Relaxed structures: Zr6NiTe2

In Zr6NiTe2, every Ni atom was replaced by Ti, V, Mn or Fe. Each began in the structure of Zr6NiTe2, and the atoms and the lattice relaxed within its symmetry.

Zr6NiTe2 (P-62m), relaxed in SCAN (VASP):
{"group": "P-62m", "cell": {"a": 7.696, "c": 3.69}, "sites": [["Ni", "1b", 0, 0, 0.5], ["Te", "2c", "1/3", "2/3", 0], ["Zr", "3f", 0, 0.2387, 0], ["Zr", "3g", 0, 0.5914, 0.5]]}

Zr6TiTe2 (P-62m), relaxed in LDA (Quantum ESPRESSO):
{"group": "P-62m", "cell": {"a": 7.675, "c": 3.675}, "sites": [["Te", "2c", "1/3", "2/3", 0], ["Ti", "1b", 0, 0, 0.5], ["Zr", "3f", 0, 0.2476, 0], ["Zr", "3g", 0, 0.5919, 0.5]]}

Zr6TiTe2 (P-62m), relaxed in PBE (VASP):
{"group": "P-62m", "cell": {"a": 7.811, "c": 3.777}, "sites": [["Te", "2c", "1/3", "2/3", 0], ["Ti", "1b", 0, 0, 0.5], ["Zr", "3f", 0, 0.2481, 0], ["Zr", "3g", 0, 0.5926, 0.5]]}

Zr6TiTe2 (P-62m), relaxed in SCAN (VASP):
{"group": "P-62m", "cell": {"a": 7.759, "c": 3.778}, "sites": [["Te", "2c", "1/3", "2/3", 0], ["Ti", "1b", 0, 0, 0.5], ["Zr", "3f", 0, 0.2481, 0], ["Zr", "3g", 0, 0.5893, 0.5]]}

Zr6VTe2 (P-62m), relaxed in LDA (Quantum ESPRESSO):
{"group": "P-62m", "cell": {"a": 7.683, "c": 3.606}, "sites": [["Te", "2c", "1/3", "2/3", 0], ["V", "1b", 0, 0, 0.5], ["Zr", "3f", 0, 0.2435, 0], ["Zr", "3g", 0, 0.596, 0.5]]}

Zr6VTe2 (P-62m), relaxed in PBE (VASP):
{"group": "P-62m", "cell": {"a": 7.828, "c": 3.69}, "sites": [["Te", "2c", "1/3", "2/3", 0], ["V", "1b", 0, 0, 0.5], ["Zr", "3f", 0, 0.2438, 0], ["Zr", "3g", 0, 0.5969, 0.5]]}

Zr6MnTe2 (P-62m), spin-polarized, relaxed in LDA (Quantum ESPRESSO):
{"group": "P-62m", "cell": {"a": 7.687, "c": 3.535}, "sites": [["Mn", "1b", 0, 0, 0.5], ["Te", "2c", "1/3", "2/3", 0], ["Zr", "3f", 0, 0.2406, 0], ["Zr", "3g", 0, 0.5971, 0.5]]}

Zr6FeTe2 (P-62m), relaxed in LDA (Quantum ESPRESSO):
{"group": "P-62m", "cell": {"a": 7.68, "c": 3.531}, "sites": [["Fe", "1b", 0, 0, 0.5], ["Te", "2c", "1/3", "2/3", 0], ["Zr", "3f", 0, 0.2389, 0], ["Zr", "3g", 0, 0.5967, 0.5]]}

Zr6TiTe2 (P-62m), held on the lattice of Zr6NiTe2, relaxed in LDA (Quantum ESPRESSO):
{"group": "P-62m", "cell": {"a": 7.59, "c": 3.637}, "sites": [["Te", "2c", "1/3", "2/3", 0], ["Ti", "1b", 0, 0, 0.5], ["Zr", "3f", 0, 0.2479, 0], ["Zr", "3g", 0, 0.5914, 0.5]]}

Zr6TiTe2 (P-62m), held on the lattice of Zr6NiTe2, relaxed in PBE (VASP):
{"group": "P-62m", "cell": {"a": 7.732, "c": 3.71}, "sites": [["Te", "2c", "1/3", "2/3", 0], ["Ti", "1b", 0, 0, 0.5], ["Zr", "3f", 0, 0.2489, 0], ["Zr", "3g", 0, 0.5924, 0.5]]}
